Relaxed structures: ThGa

The crystal structure of ThGa was changed from Pnma to CsCl type or CuPt type. The composition was held, and the atoms and the lattice relaxed within each structure's symmetry.

ThGa (Pnma), relaxed in PBEsol (VASP):
{"group": "Pnma", "cell": {"a": 16.188, "b": 4.074, "c": 5.996}, "sites": [["Ga", "4c", 0.1068, 0.25, 0.2446], ["Ga", "4c", 0.1431, 0.75, 0.4943], ["Th", "4c", 0.0368, 0.25, 0.752], ["Th", "4c", 0.2133, 0.75, 0.9862]]}

ThGa (Pnma), relaxed in rVV10+SOC (our DFT code):
{"group": "Pnma", "cell": {"a": 16.511, "b": 4.165, "c": 6.103}, "sites": [["Ga", "4c", 0.1064, 0.25, 0.2399], ["Ga", "4c", 0.1435, 0.75, 0.4965], ["Th", "4c", 0.0364, 0.25, 0.7496], ["Th", "4c", 0.214, 0.75, 0.987]]}

ThGa (Pm-3m), unstable to distortion according to a learned potential, relaxed in PBEsol (VASP):
{"group": "Pm-3m", "cell": {"a": 3.65}, "sites": [["Ga", "1b", 0.5, 0.5, 0.5], ["Th", "1a", 0, 0, 0]]}

ThGa (Pm-3m), unstable to distortion according to a learned potential, relaxed in rVV10+SOC (our DFT code):
{"group": "Pm-3m", "cell": {"a": 3.731}, "sites": [["Ga", "1b", 0.5, 0.5, 0.5], ["Th", "1a", 0, 0, 0]]}

ThGa (Pm-3m), unstable to distortion according to a learned potential, relaxed in r2SCAN (our DFT code):
{"group": "Pm-3m", "cell": {"a": 3.698}, "sites": [["Ga", "1b", 0.5, 0.5, 0.5], ["Th", "1a", 0, 0, 0]]}

ThGa (R-3m), unstable to distortion according to a learned potential, relaxed in PBEsol (VASP) (doubtful):
{"group": "R-3m", "cell": {"a": 3.767, "c": 12.928}, "sites": [["Ga", "3b", 0, 0, 0.5], ["Th", "3a", 0, 0, 0]]}

ThGa (R-3m), unstable to distortion according to a learned potential, relaxed in rVV10+SOC (our DFT code) (doubtful: it relaxed to a cell whose proportions differ from the given one's by over 8%):
{"group": "R-3m", "cell": {"a": 3.976, "c": 12.473}, "sites": [["Ga", "3b", 0, 0, 0.5], ["Th", "3a", 0, 0, 0]]}
